Relaxed structures: Sc2MnFeCGe2

Films of Sc2MnFeCGe2 with (010) faces were cut to different thicknesses. Each has the bulk's composition, and bare surfaces. Indices refer to the conventional cell of the ordered crystal (Cm). The in-plane lattice was held at the bulk's, and all atoms relaxed.

The (010) surface of Sc2MnFeCGe2 (Cm), 3.7 Å film, spin-polarized, relaxed in PBEsol:
14
Lattice="8.3283 -0.0016 0 -0.4547 6.4721 0 0 0 14.8329" pbc="T T F"
Ge 0.557 4.535 6.136
Ge 6.152 4.88 6.213
Mn 1.015 2.234 6.607
C 7.749 1.441 6.69
Fe 6.16 0.632 6.779
Sc 4.051 3.052 6.866
Sc 2.72 6.311 6.857
Sc 7.112 3.074 7.976
Sc -0.34 6.288 7.967
Fe 1.768 3.869 8.054
C 3.358 4.678 8.143
Mn 4.952 5.469 8.226
Ge 2.216 1.644 8.62
Ge 4.949 1.298 8.697

The (010) surface of Sc2MnFeCGe2 (Cm), 5.5 Å film, spin-polarized, relaxed in PBEsol:
21
Lattice="8.3283 -0.0016 0 -0.4547 6.4721 0 0 0 16.6658" pbc="T T F"
Ge 0.532 4.499 6.355
Ge 6.23 4.831 6.351
Mn 0.99 2.188 6.453
Fe 6.215 0.61 6.675
C 7.776 1.404 6.655
Sc 3.966 3.277 6.703
Sc 2.694 6.196 6.717
Ge 4.821 1.369 8.333
Ge 2.26 1.654 8.333
Sc 7.196 2.92 8.333
Fe 1.753 3.959 8.333
C 3.372 4.724 8.333
Mn 5.005 5.486 8.333
Sc -0.393 6.365 8.333
Sc 2.694 6.196 9.949
Fe 6.215 0.61 9.991
C 7.776 1.404 10.011
Sc 3.966 3.277 9.963
Mn 0.99 2.188 10.213
Ge 0.532 4.499 10.31
Ge 6.23 4.831 10.315

The (010) surface of Sc2MnFeCGe2 (Cm), 7.3 Å film, spin-polarized, relaxed in PBEsol:
28
Lattice="8.3283 -0.0016 0 -0.4547 6.4721 0 0 0 18.4987" pbc="T T F"
Ge 0.529 4.526 6.323
Ge 6.226 4.835 6.281
Mn 0.994 2.205 6.496
Fe 6.17 0.617 6.628
C 7.739 1.429 6.636
Sc 4.008 3.222 6.768
Sc 2.712 6.176 6.765
Mn 4.978 5.474 8.242
Sc 7.179 2.911 8.287
Fe 1.78 3.924 8.267
Sc -0.443 6.45 8.28
Ge 4.877 1.312 8.425
Ge 2.291 1.625 8.395
C 3.378 4.699 8.367
C 7.77 1.463 10.132
Ge 0.485 4.549 10.074
Ge 6.227 4.86 10.104
Fe 6.172 0.687 10.231
Sc 3.949 3.213 10.219
Sc 2.787 6.147 10.211
Mn 1.041 2.238 10.256
Sc 7.104 2.939 11.733
Sc -0.384 6.459 11.73
Fe 1.778 3.854 11.87
C 3.348 4.666 11.862
Mn 4.93 5.44 12.003
Ge 4.92 1.289 12.175
Ge 2.289 1.6 12.218

The (010) surface of Sc2MnFeCGe2 (Cm), 9.2 Å film, spin-polarized, relaxed in PBEsol:
35
Lattice="8.3283 -0.0016 0 -0.4547 6.4721 0 0 0 20.3316" pbc="T T F"
Ge 0.526 4.515 6.32
Ge 6.251 4.827 6.271
Mn 0.969 2.18 6.474
Fe 6.165 0.592 6.603
C 7.721 1.4 6.663
Sc 3.996 3.241 6.733
Sc 2.717 6.174 6.73
Mn 5 5.465 8.242
Sc 7.172 2.916 8.318
Fe 1.769 3.949 8.27
C 3.38 4.709 8.348
Sc -0.432 6.44 8.337
Ge 4.876 1.317 8.383
Ge 2.304 1.641 8.357
Fe 6.167 0.692 10.166
C 7.754 1.459 10.166
Mn 1.008 2.214 10.166
Sc 3.929 3.286 10.166
Ge 0.52 4.501 10.166
Ge 6.242 4.881 10.166
Sc 2.792 6.125 10.166
Ge 4.876 1.317 11.948
Ge 2.304 1.641 11.974
Sc 7.172 2.916 12.014
C 3.38 4.709 11.983
Sc -0.432 6.44 11.994
Fe 1.769 3.949 12.062
Mn 5 5.465 12.089
Sc 3.996 3.241 13.599
Sc 2.717 6.174 13.601
Fe 6.165 0.592 13.728
C 7.721 1.4 13.668
Mn 0.969 2.18 13.857
Ge 0.526 4.515 14.011
Ge 6.251 4.827 14.061
